Relaxed structures: Cd5S2Te3

Films of Cd5S2Te3 with (100) faces were cut to different thicknesses. Each has the bulk's composition, and bare surfaces. Indices refer to the conventional cell of the ordered crystal (Imm2). On the cubic axes of the simpler crystal in which S and Te aren't told apart, (100) is of the type {110}. The in-plane lattice was held at the bulk's, and all atoms relaxed.

Cd5S2Te3 (Imm2), relaxed in HSE06:
{"group": "Imm2", "cell": {"a": 4.442, "b": 22.356, "c": 6.244}, "sites": [["Cd", "2b", 0, 0.5, 0.9756], ["Cd", "4d", 0, 0.1098, 0.9761], ["Cd", "4d", 0, 0.2908, 0.0322], ["S", "4d", 0, 0.2058, 0.7521], ["Te", "2a", 0, 0, 0.75], ["Te", "4d", 0, 0.391, 0.7519]]}

The (100) surface of Cd5S2Te3 (Imm2), 4.4 Å film, relaxed in HSE06:
20
Lattice="22.364 0 0 0 6.242 0 0 0 15.1984" pbc="T T F"
Te 2.337 1.79 5.992
Te 20.027 1.79 5.992
Te 11.182 1.768 6.251
S 6.729 1.82 6.607
S 15.635 1.82 6.607
Cd 0 2.868 7.066
Cd 4.58 2.936 7.17
Cd 17.784 2.936 7.17
Cd 8.869 2.839 7.386
Cd 13.495 2.839 7.386
Cd 2.313 5.96 7.813
Cd 20.051 5.96 7.813
Cd 6.602 6.057 8.028
Cd 15.762 6.057 8.028
Cd 11.182 5.989 8.132
S 4.453 4.941 8.592
S 17.911 4.941 8.592
Te 0 4.889 8.947
Te 8.845 4.911 9.207
Te 13.519 4.911 9.207

The (100) surface of Cd5S2Te3 (Imm2), 4.4 Å film, relaxed in PBEsol:
20
Lattice="22.1046 0 0 0 6.1709 0 0 0 15.1984" pbc="T T F"
Te 2.32 1.774 5.973
Te 19.784 1.774 5.973
Te 11.052 1.746 6.271
S 6.656 1.799 6.584
S 15.449 1.799 6.584
Cd 0 2.829 7.059
Cd 4.529 2.907 7.185
Cd 17.575 2.907 7.185
Cd 8.766 2.803 7.42
Cd 13.339 2.803 7.42
Cd 2.287 5.889 7.779
Cd 19.818 5.889 7.779
Cd 6.523 5.992 8.014
Cd 15.582 5.992 8.014
Cd 11.052 5.914 8.14
S 4.397 4.884 8.614
S 17.708 4.884 8.614
Te 0 4.831 8.928
Te 8.732 4.86 9.226
Te 13.373 4.86 9.226

The (100) surface of Cd5S2Te3 (Imm2), 4.4 Å film, relaxed in r2SCAN:
20
Lattice="22.3483 0 0 0 6.2234 0 0 0 15.1984" pbc="T T F"
Te 2.34 1.791 5.969
Te 20.009 1.791 5.969
Te 11.174 1.765 6.256
S 6.729 1.819 6.599
S 15.62 1.819 6.599
Cd 0 2.854 7.062
Cd 4.575 2.923 7.18
Cd 17.773 2.923 7.18
Cd 8.866 2.826 7.412
Cd 13.483 2.826 7.412
Cd 2.309 5.938 7.786
Cd 20.04 5.938 7.786
Cd 6.599 6.034 8.019
Cd 15.749 6.034 8.019
Cd 11.174 5.966 8.137
S 4.445 4.931 8.599
S 17.903 4.931 8.599
Te 0 4.877 8.942
Te 8.835 4.903 9.23
Te 13.514 4.903 9.23

The (100) surface of Cd5S2Te3 (Imm2), 6.6 Å film, relaxed in HSE06:
30
Lattice="22.364 0 0 0 6.242 0 0 0 17.3963" pbc="T T F"
Te 11.182 1.48 6.136
Te 2.4 1.557 6.201
Te 19.964 1.557 6.201
S 6.631 1.673 6.545
S 15.733 1.673 6.545
Cd 0 2.784 6.834
Cd 8.836 2.76 6.85
Cd 13.528 2.76 6.85
Cd 4.603 3.038 6.98
Cd 17.761 3.038 6.98
Cd 2.42 0.183 8.698
Cd 11.182 0.237 8.699
Cd 19.944 0.183 8.698
Cd 6.551 0.305 8.698
Cd 15.813 0.305 8.698
Te 0 4.867 8.698
S 4.534 4.892 8.698
Te 8.85 4.858 8.698
Te 13.514 4.858 8.698
S 17.83 4.892 8.698
Cd 4.603 3.038 10.417
Cd 17.761 3.038 10.417
Cd 8.836 2.76 10.547
Cd 13.528 2.76 10.547
Cd 0 2.784 10.562
S 6.631 1.673 10.851
S 15.733 1.673 10.851
Te 2.4 1.556 11.195
Te 19.964 1.556 11.195
Te 11.182 1.481 11.261

The (100) surface of Cd5S2Te3 (Imm2), 6.6 Å film, relaxed in PBEsol:
30
Lattice="22.1046 0 0 0 6.1709 0 0 0 17.3963" pbc="T T F"
Te 11.052 1.451 6.146
Te 2.376 1.53 6.208
Te 19.729 1.53 6.208
S 6.551 1.638 6.538
S 15.554 1.638 6.538
Cd 0 2.737 6.889
Cd 8.736 2.714 6.906
Cd 13.369 2.714 6.906
Cd 4.55 2.994 7.032
Cd 17.555 2.994 7.032
Cd 2.391 0.21 8.697
Cd 19.714 0.21 8.697
Cd 6.47 0.328 8.699
Cd 11.052 0.265 8.699
Cd 15.634 0.328 8.699
Te 0 4.835 8.696
Te 8.745 4.824 8.7
Te 13.36 4.824 8.7
S 4.479 4.861 8.698
S 17.626 4.861 8.698
Cd 4.55 2.994 10.364
Cd 17.555 2.994 10.364
Cd 0 2.738 10.504
Cd 8.736 2.713 10.492
Cd 13.369 2.713 10.492
S 6.55 1.638 10.86
S 15.554 1.638 10.86
Te 2.375 1.53 11.186
Te 19.73 1.53 11.186
Te 11.052 1.451 11.253

The (100) surface of Cd5S2Te3 (Imm2), 6.6 Å film, relaxed in r2SCAN:
30
Lattice="22.3483 0 0 0 6.2234 0 0 0 17.3963" pbc="T T F"
Te 11.174 1.471 6.126
Te 2.4 1.549 6.19
Te 19.948 1.549 6.19
S 6.624 1.662 6.534
S 15.724 1.662 6.534
Cd 8.832 2.739 6.873
Cd 13.516 2.739 6.873
Cd 0 2.762 6.855
Cd 4.598 3.023 6.999
Cd 17.75 3.023 6.999
Cd 2.417 0.202 8.697
Cd 19.931 0.202 8.697
Cd 6.54 0.317 8.699
Cd 11.174 0.258 8.699
Cd 15.808 0.317 8.699
Te 0 4.863 8.698
S 4.527 4.891 8.698
Te 8.841 4.855 8.699
Te 13.507 4.855 8.699
S 17.821 4.891 8.698
Cd 4.598 3.024 10.397
Cd 17.75 3.024 10.397
Cd 8.832 2.739 10.525
Cd 13.516 2.739 10.525
Cd 0 2.762 10.54
S 6.624 1.663 10.863
S 15.724 1.663 10.863
Te 2.4 1.548 11.205
Te 19.948 1.548 11.205
Te 11.174 1.472 11.272

The (100) surface of Cd5S2Te3 (Imm2), 8.8 Å film, relaxed in HSE06:
40
Lattice="22.364 0 0 0 6.242 0 0 0 19.5941" pbc="T T F"
Te 11.182 1.518 6.091
Te 2.435 1.592 6.05
Te 19.929 1.592 6.05
S 6.635 1.666 6.579
S 15.729 1.666 6.579
Cd 0 2.678 6.832
Cd 8.847 2.713 6.996
Cd 13.517 2.713 6.996
Cd 4.593 2.982 7.115
Cd 17.771 2.982 7.115
Cd 2.419 0.036 8.39
Cd 19.945 0.036 8.39
Cd 11.182 0.115 8.525
Cd 6.554 0.227 8.628
Cd 15.81 0.227 8.628
Te 0 4.788 8.651
S 4.539 4.845 8.779
Te 8.838 4.797 8.832
Te 13.526 4.797 8.832
S 17.825 4.845 8.779
Te 2.344 1.676 10.762
S 6.643 1.724 10.815
S 15.721 1.724 10.815
Te 20.02 1.676 10.762
Te 11.182 1.667 10.944
Cd 4.628 3.348 10.967
Cd 17.736 3.348 10.967
Cd 0 3.236 11.069
Cd 8.763 3.157 11.205
Cd 13.601 3.157 11.205
Cd 6.589 6.103 12.48
Cd 15.775 6.103 12.48
Cd 2.335 5.834 12.599
Cd 20.029 5.834 12.599
Cd 11.182 5.799 12.763
S 4.547 4.787 13.015
S 17.817 4.787 13.015
Te 0 4.639 13.503
Te 8.747 4.712 13.544
Te 13.617 4.712 13.544

The (100) surface of Cd5S2Te3 (Imm2), 8.8 Å film, relaxed in PBEsol:
40
Lattice="22.1046 0 0 0 6.1709 0 0 0 19.5941" pbc="T T F"
Te 11.052 1.497 6.106
Te 2.414 1.571 6.07
Te 19.691 1.571 6.07
S 6.554 1.634 6.578
S 15.55 1.634 6.578
Cd 0 2.622 6.899
Cd 8.745 2.662 7.061
Cd 13.36 2.662 7.061
Cd 4.54 2.933 7.186
Cd 17.564 2.933 7.186
Cd 2.388 0.048 8.398
Cd 19.716 0.048 8.398
Cd 11.052 0.13 8.528
Cd 6.476 0.24 8.635
Cd 15.628 0.24 8.635
Te 0 4.741 8.674
S 4.485 4.805 8.807
S 17.619 4.805 8.807
Te 8.735 4.753 8.853
Te 13.37 4.753 8.853
Te 2.318 1.667 10.741
Te 19.787 1.667 10.741
S 6.567 1.719 10.788
S 15.538 1.719 10.788
Te 11.052 1.656 10.921
Cd 4.576 3.325 10.959
Cd 17.529 3.325 10.959
Cd 0 3.215 11.066
Cd 8.664 3.134 11.196
Cd 13.441 3.134 11.196
Cd 6.512 6.018 12.408
Cd 15.593 6.018 12.408
Cd 2.307 5.747 12.534
Cd 19.797 5.747 12.534
Cd 11.052 5.708 12.696
S 4.498 4.72 13.016
S 17.607 4.72 13.016
Te 0 4.582 13.489
Te 8.639 4.657 13.524
Te 13.466 4.657 13.524

The (100) surface of Cd5S2Te3 (Imm2), 8.8 Å film, relaxed in r2SCAN:
40
Lattice="22.3483 0 0 0 6.2234 0 0 0 19.5941" pbc="T T F"
Te 2.437 1.587 6.038
Te 19.912 1.587 6.038
Te 11.174 1.512 6.078
S 6.628 1.657 6.566
S 15.72 1.657 6.566
Cd 0 2.647 6.857
Cd 8.842 2.687 7.022
Cd 13.506 2.687 7.022
Cd 4.587 2.962 7.141
Cd 17.761 2.962 7.141
Cd 2.417 0.046 8.384
Cd 19.931 0.046 8.384
Cd 11.174 0.126 8.519
Cd 6.544 0.236 8.626
Cd 15.804 0.236 8.626
Te 0 4.78 8.653
S 4.534 4.839 8.79
Te 8.829 4.791 8.837
Te 13.52 4.791 8.837
S 17.814 4.839 8.79
Te 2.345 1.679 10.758
S 6.64 1.728 10.804
S 15.709 1.728 10.804
Te 20.003 1.679 10.758
Te 11.174 1.668 10.942
Cd 4.63 3.348 10.969
Cd 17.718 3.348 10.969
Cd 0 3.238 11.075
Cd 8.757 3.157 11.21
Cd 13.592 3.157 11.21
Cd 6.587 6.074 12.453
Cd 15.761 6.074 12.453
Cd 2.332 5.798 12.573
Cd 20.017 5.798 12.573
Cd 11.174 5.759 12.738
S 4.546 4.769 13.029
S 17.802 4.769 13.029
Te 0 4.624 13.516
Te 8.738 4.698 13.556
Te 13.611 4.698 13.556
